Relaxed structures: Ba2BiTaO6

A uniaxial stress strained Ba2BiTaO6 along [001]. Positive strain is tensile. The atoms and the rest of the lattice relaxed, so that the only stress is the imposed one.

Ba2BiTaO6 (C2/m), relaxed in BEEF-vdW (VASP):
{"group": "C2/m", "cell": {"a": 10.567, "b": 6.112, "c": 6.175, "beta": 125.22}, "sites": [["Ba", "4i", 0.2485, 0, 0.7428], ["Bi", "2a", 0, 0, 0], ["O", "4i", 0.2281, 0.5, 0.7961], ["O", "8j", 0.0372, 0.268, 0.3104], ["Ta", "2d", 0, 0.5, 0.5]]}

Ba2BiTaO6 (C2/m), -2% uniaxial strain along [001], relaxed in r2SCAN (our DFT code):
{"group": "C2/m", "cell": {"a": 10.424, "b": 6.103, "c": 5.987, "beta": 124.6}, "sites": [["Ba", "4i", 0.2499, 0, 0.7434], ["Bi", "2a", 0, 0, 0], ["O", "4i", 0.2286, 0.5, 0.79], ["O", "8j", 0.0342, 0.2698, 0.3038], ["Ta", "2d", 0, 0.5, 0.5]]}

Ba2BiTaO6 (C2/m), -2% uniaxial strain along [001], relaxed in PBEsol (our DFT code):
{"group": "C2/m", "cell": {"a": 10.351, "b": 6.067, "c": 5.964, "beta": 124.51}, "sites": [["Ba", "4i", 0.2493, 0, 0.7406], ["Bi", "2a", 0, 0, 0], ["O", "4i", 0.2282, 0.5, 0.7985], ["O", "8j", 0.0399, 0.2689, 0.31], ["Ta", "2d", 0, 0.5, 0.5]]}

Ba2BiTaO6 (C2/m), -2% uniaxial strain along [001], relaxed in BEEF-vdW (VASP):
{"group": "C2/m", "cell": {"a": 10.532, "b": 6.165, "c": 6.052, "beta": 124.52}, "sites": [["Ba", "4i", 0.2497, 0, 0.7421], ["Bi", "2a", 0, 0, 0], ["O", "4i", 0.2278, 0.5, 0.7936], ["O", "8j", 0.0368, 0.2698, 0.3071], ["Ta", "2d", 0, 0.5, 0.5]]}

Ba2BiTaO6 (C2/m), -1% uniaxial strain along [001], relaxed in r2SCAN (our DFT code):
{"group": "C2/m", "cell": {"a": 10.442, "b": 6.074, "c": 6.048, "beta": 124.95}, "sites": [["Ba", "4i", 0.2494, 0, 0.7438], ["Bi", "2a", 0, 0, 0], ["O", "4i", 0.2287, 0.5, 0.7915], ["O", "8j", 0.0345, 0.2688, 0.3056], ["Ta", "2d", 0, 0.5, 0.5]]}

Ba2BiTaO6 (C2/m), -1% uniaxial strain along [001], relaxed in PBEsol (our DFT code):
{"group": "C2/m", "cell": {"a": 10.369, "b": 6.037, "c": 6.025, "beta": 124.86}, "sites": [["Ba", "4i", 0.2489, 0, 0.7412], ["Bi", "2a", 0, 0, 0], ["O", "4i", 0.2283, 0.5, 0.7998], ["O", "8j", 0.0401, 0.2679, 0.3117], ["Ta", "2d", 0, 0.5, 0.5]]}

Ba2BiTaO6 (C2/m), -1% uniaxial strain along [001], relaxed in BEEF-vdW (VASP):
{"group": "C2/m", "cell": {"a": 10.549, "b": 6.137, "c": 6.114, "beta": 124.87}, "sites": [["Ba", "4i", 0.2491, 0, 0.7424], ["Bi", "2a", 0, 0, 0], ["O", "4i", 0.2279, 0.5, 0.795], ["O", "8j", 0.0371, 0.2688, 0.3088], ["Ta", "2d", 0, 0.5, 0.5]]}

Ba2BiTaO6 (C2/m), +1% uniaxial strain along [001], relaxed in r2SCAN (our DFT code):
{"group": "C2/m", "cell": {"a": 10.482, "b": 6.019, "c": 6.171, "beta": 125.62}, "sites": [["Ba", "4i", 0.2483, 0, 0.7446], ["Bi", "2a", 0, 0, 0], ["O", "4i", 0.229, 0.5, 0.794], ["O", "8j", 0.035, 0.2668, 0.309], ["Ta", "2d", 0, 0.5, 0.5]]}

Ba2BiTaO6 (C2/m), +1% uniaxial strain along [001], relaxed in PBEsol (our DFT code):
{"group": "C2/m", "cell": {"a": 10.407, "b": 5.981, "c": 6.147, "beta": 125.54}, "sites": [["Ba", "4i", 0.2481, 0, 0.7423], ["Bi", "2a", 0, 0, 0], ["O", "4i", 0.2286, 0.5, 0.8018], ["O", "8j", 0.0402, 0.266, 0.3146], ["Ta", "2d", 0, 0.5, 0.5]]}

Ba2BiTaO6 (C2/m), +1% uniaxial strain along [001], relaxed in BEEF-vdW (VASP):
{"group": "C2/m", "cell": {"a": 10.587, "b": 6.087, "c": 6.237, "beta": 125.55}, "sites": [["Ba", "4i", 0.2478, 0, 0.743], ["Bi", "2a", 0, 0, 0], ["O", "4i", 0.2283, 0.5, 0.797], ["O", "8j", 0.0373, 0.2671, 0.3119], ["Ta", "2d", 0, 0.5, 0.5]]}

Ba2BiTaO6 (C2/m), +2% uniaxial strain along [001], relaxed in r2SCAN (our DFT code):
{"group": "C2/m", "cell": {"a": 10.504, "b": 5.994, "c": 6.232, "beta": 125.96}, "sites": [["Ba", "4i", 0.2477, 0, 0.7449], ["Bi", "2a", 0, 0, 0], ["O", "4i", 0.2291, 0.5, 0.7949], ["O", "8j", 0.0349, 0.2659, 0.3104], ["Ta", "2d", 0, 0.5, 0.5]]}

Ba2BiTaO6 (C2/m), +2% uniaxial strain along [001], relaxed in PBEsol (our DFT code):
{"group": "C2/m", "cell": {"a": 10.428, "b": 5.954, "c": 6.208, "beta": 125.88}, "sites": [["Ba", "4i", 0.2476, 0, 0.7427], ["Bi", "2a", 0, 0, 0], ["O", "4i", 0.2288, 0.5, 0.8026], ["O", "8j", 0.0401, 0.2651, 0.3159], ["Ta", "2d", 0, 0.5, 0.5]]}

Ba2BiTaO6 (C2/m), +2% uniaxial strain along [001], relaxed in BEEF-vdW (VASP):
{"group": "C2/m", "cell": {"a": 10.608, "b": 6.063, "c": 6.299, "beta": 125.88}, "sites": [["Ba", "4i", 0.2471, 0, 0.7432], ["Bi", "2a", 0, 0, 0], ["O", "4i", 0.2285, 0.5, 0.7976], ["O", "8j", 0.0372, 0.2662, 0.3132], ["Ta", "2d", 0, 0.5, 0.5]]}

Ba2BiTaO6 (C2/m), +2% uniaxial strain along [001], other dimensions held, relaxed in r2SCAN (our DFT code):
{"group": "C2/m", "cell": {"a": 10.532, "b": 6.046, "c": 6.232, "beta": 125.82}, "sites": [["Ba", "4i", 0.2476, 0, 0.7443], ["Bi", "2a", 0, 0, 0], ["O", "4i", 0.2289, 0.5, 0.7929], ["O", "8j", 0.0342, 0.2669, 0.3093], ["Ta", "2d", 0, 0.5, 0.5]]}

Ba2BiTaO6 (C2/m), +2% uniaxial strain along [001], other dimensions held, relaxed in PBEsol (our DFT code):
{"group": "C2/m", "cell": {"a": 10.457, "b": 6.009, "c": 6.208, "beta": 125.74}, "sites": [["Ba", "4i", 0.2475, 0, 0.7419], ["Bi", "2a", 0, 0, 0], ["O", "4i", 0.2285, 0.5, 0.8008], ["O", "8j", 0.0394, 0.2661, 0.3149], ["Ta", "2d", 0, 0.5, 0.5]]}

Ba2BiTaO6 (C2/m), +2% uniaxial strain along [001], other dimensions held, relaxed in BEEF-vdW (VASP):
{"group": "C2/m", "cell": {"a": 10.638, "b": 6.111, "c": 6.299, "beta": 125.75}, "sites": [["Ba", "4i", 0.2471, 0, 0.7425], ["Bi", "2a", 0, 0, 0], ["O", "4i", 0.2282, 0.5, 0.796], ["O", "8j", 0.0367, 0.2671, 0.3124], ["Ta", "2d", 0, 0.5, 0.5]]}
